Relaxed structures: Mg2GeO4

Films of Mg2GeO4 were cut with (010) or (110) faces. Each has the bulk's composition, and bare surfaces. Indices refer to the conventional cell of the ordered crystal (Pbam). The in-plane lattice was held at the bulk's, and all atoms relaxed.

Mg2GeO4 (Pbam), relaxed in PBEsol (our DFT code):
{"group": "Pbam", "cell": {"a": 5.097, "b": 8.986, "c": 2.917}, "sites": [["Ge", "2a", 0, 0, 0], ["Mg", "4h", 0.0657, 0.3164, 0.5], ["O", "4g", 0.1431, 0.8082, 0], ["O", "4h", 0.237, 0.0487, 0.5]]}

Mg2GeO4 (Pbam), relaxed in r2SCAN (our DFT code):
{"group": "Pbam", "cell": {"a": 5.071, "b": 9.008, "c": 2.906}, "sites": [["Ge", "2a", 0, 0, 0], ["Mg", "4h", 0.062, 0.315, 0.5], ["O", "4g", 0.1474, 0.8105, 0], ["O", "4h", 0.2347, 0.0509, 0.5]]}

Mg2GeO4 (Pbam), relaxed in MS-PBEl (VASP):
{"group": "Pbam", "cell": {"a": 5.11, "b": 9.278, "c": 2.929}, "sites": [["Ge", "2a", 0, 0, 0], ["Mg", "4h", 0.0323, 0.2959, 0.5], ["O", "4g", 0.1897, 0.8254, 0], ["O", "4h", 0.2106, 0.0747, 0.5]]}

Mg2GeO4 (Pbam), relaxed in LDA (SIESTA):
{"group": "Pbam", "cell": {"a": 5.098, "b": 8.834, "c": 2.916}, "sites": [["Ge", "2a", 0, 0, 0], ["Mg", "4h", 0.0713, 0.3166, 0.5], ["O", "4g", 0.1393, 0.8046, 0], ["O", "4h", 0.239, 0.0476, 0.5]]}

The (010) surface of Mg2GeO4 (Pbam), 9.0 Å film, relaxed in MS-PBEl (VASP):
14
Lattice="2.9318 0 0 0 5.1103 0 0 0 20.9393" pbc="T T F"
O 0 4.06 6.577
Mg 1.466 2.951 6.955
O 1.466 1.104 7.485
Ge 0 0.033 8.045
O 1.466 3.951 8.823
O 0 0.908 9.747
Mg 1.466 2.323 10.137
Mg 1.466 4.878 10.802
O 0 3.464 11.192
O 1.466 1.396 12.116
Ge 0 2.588 12.894
O 1.466 3.659 13.454
Mg 1.466 0.396 13.985
O 0 1.505 14.363

The (010) surface of Mg2GeO4 (Pbam), 9.0 Å film, relaxed in LDA (SIESTA):
14
Lattice="2.9157 0 0 0 5.0918 0 0 0 20.9393" pbc="T T F"
O 0 4.082 6.609
Mg 1.458 2.962 6.986
O 1.458 1.151 7.617
Ge 0 0.021 8.129
O 1.458 3.936 8.842
O 0 0.853 9.833
Mg 1.458 2.269 10.076
Mg 1.458 4.815 10.863
O 0 3.399 11.106
O 1.458 1.39 12.097
Ge 0 2.567 12.81
O 1.458 3.697 13.322
Mg 1.458 0.416 13.954
O 0 1.536 14.33

The (110) surface of Mg2GeO4 (Pbam), 8.9 Å film, relaxed in HSE06 (our DFT code):
28
Lattice="2.8997 0 0 0 10.3341 0 0 0 20.8214" pbc="T T F"
O 0 1.624 6.618
O 1.45 7.589 6.871
Mg 1.45 5.632 7.017
Mg 1.45 0.434 7.065
O 1.45 3.784 7.564
Ge 0 2.631 8.11
Ge 0 7.845 8.131
O 0 9.658 8.076
O 0 5.936 8.296
O 1.45 1.585 8.867
O 1.45 7.875 9.396
Mg 1.45 4.997 9.463
Mg 1.45 10.117 9.687
O 0 3.568 9.799
O 0 9.553 11.023
Mg 1.45 3.004 11.134
O 1.45 5.247 11.426
Mg 1.45 8.125 11.359
O 1.45 1.202 11.955
O 0 7.186 12.525
Ge 0 0.157 12.711
O 0 3.463 12.745
Ge 0 5.277 12.69
O 1.45 9.337 13.258
Mg 1.45 2.353 13.756
Mg 1.45 7.489 13.805
O 1.45 5.532 13.951
O 0 1.163 14.203

The (110) surface of Mg2GeO4 (Pbam), 8.9 Å film, relaxed in PBEsol (our DFT code):
28
Lattice="2.917 0 0 0 10.3308 0 0 0 20.8214" pbc="T T F"
O 0 1.578 6.656
Mg 1.458 5.701 6.919
O 1.458 7.719 6.869
Mg 1.458 0.408 7.183
O 1.458 3.818 7.457
Ge 0 2.699 8.067
O 0 5.956 8.181
Ge 0 7.874 8.167
O 0 9.698 8.254
O 1.458 1.669 8.952
Mg 1.458 5.125 9.424
O 1.458 7.755 9.434
O 0 3.688 9.724
Mg 1.458 10.191 9.867
Mg 1.458 2.927 10.954
O 0 9.429 11.098
O 1.458 5.363 11.388
Mg 1.458 7.992 11.398
O 1.458 1.118 11.869
O 0 3.42 12.568
O 0 7.162 12.64
Ge 0 5.243 12.654
Ge 0 0.088 12.755
O 1.458 9.3 13.364
Mg 1.458 2.379 13.638
Mg 1.458 7.417 13.902
O 1.458 5.398 13.952
O 0 1.209 14.165

The (110) surface of Mg2GeO4 (Pbam), 8.9 Å film, relaxed in r2SCAN (our DFT code):
28
Lattice="2.9054 0 0 0 10.3247 0 0 0 20.8214" pbc="T T F"
O 0 1.605 6.629
O 1.453 7.629 6.87
Mg 1.453 5.649 6.98
Mg 1.453 0.419 7.101
O 1.453 3.792 7.53
Ge 0 2.647 8.096
Ge 0 7.847 8.146
O 0 9.664 8.137
O 0 5.937 8.257
O 1.453 1.608 8.893
Mg 1.453 5.034 9.446
O 1.453 7.832 9.414
Mg 1.453 10.132 9.746
O 0 3.604 9.773
O 0 9.506 11.048
Mg 1.453 2.978 11.076
O 1.453 5.278 11.408
Mg 1.453 8.076 11.375
O 1.453 1.177 11.928
O 0 7.173 12.564
Ge 0 0.138 12.725
O 0 3.446 12.684
Ge 0 5.262 12.675
O 1.453 9.318 13.292
Mg 1.453 2.366 13.721
Mg 1.453 7.461 13.842
O 1.453 5.481 13.951
O 0 1.18 14.192

The (110) surface of Mg2GeO4 (Pbam), 8.9 Å film, relaxed in MS-PBEl (VASP):
28
Lattice="2.9318 0 0 0 10.3963 0 0 0 20.8214" pbc="T T F"
O 0 1.612 6.601
O 1.466 7.699 6.853
Mg 1.466 5.712 6.96
Mg 1.466 0.424 7.097
O 1.466 3.828 7.491
Ge 0 2.668 8.065
O 0 9.734 8.139
O 0 5.987 8.247
Ge 0 7.913 8.151
O 1.466 1.622 8.884
Mg 1.466 5.063 9.427
O 1.466 7.893 9.422
O 0 3.629 9.755
Mg 1.466 10.211 9.762
Mg 1.466 2.989 11.06
O 0 9.572 11.066
O 1.466 5.308 11.4
Mg 1.466 8.137 11.394
O 1.466 1.183 11.937
O 0 7.214 12.574
O 0 3.467 12.682
Ge 0 5.288 12.67
Ge 0 0.136 12.757
O 1.466 9.373 13.331
Mg 1.466 2.38 13.725
Mg 1.466 7.489 13.861
O 1.466 5.502 13.969
O 0 1.193 14.221

The (110) surface of Mg2GeO4 (Pbam), 8.9 Å film, relaxed in LDA (SIESTA):
28
Lattice="2.9157 0 0 0 10.2075 0 0 0 20.8214" pbc="T T F"
O 0 1.525 6.689
Mg 1.458 5.688 6.852
O 1.458 7.749 6.891
Mg 1.458 0.378 7.261
O 1.458 3.804 7.413
Ge 0 2.706 8.053
O 0 5.904 8.089
Ge 0 7.807 8.202
O 0 9.62 8.396
O 1.458 1.692 8.994
Mg 1.458 5.158 9.388
O 1.458 7.565 9.46
O 0 3.734 9.686
Mg 1.458 10.083 9.964
Mg 1.458 2.878 10.858
O 0 9.227 11.135
O 1.458 5.396 11.361
Mg 1.458 7.803 11.433
O 1.458 1.062 11.828
O 0 3.341 12.426
Ge 0 5.154 12.62
O 0 7.057 12.733
Ge 0 0.047 12.769
O 1.458 9.157 13.408
Mg 1.458 2.376 13.56
O 1.458 5.211 13.93
Mg 1.458 7.273 13.969
O 0 1.228 14.133
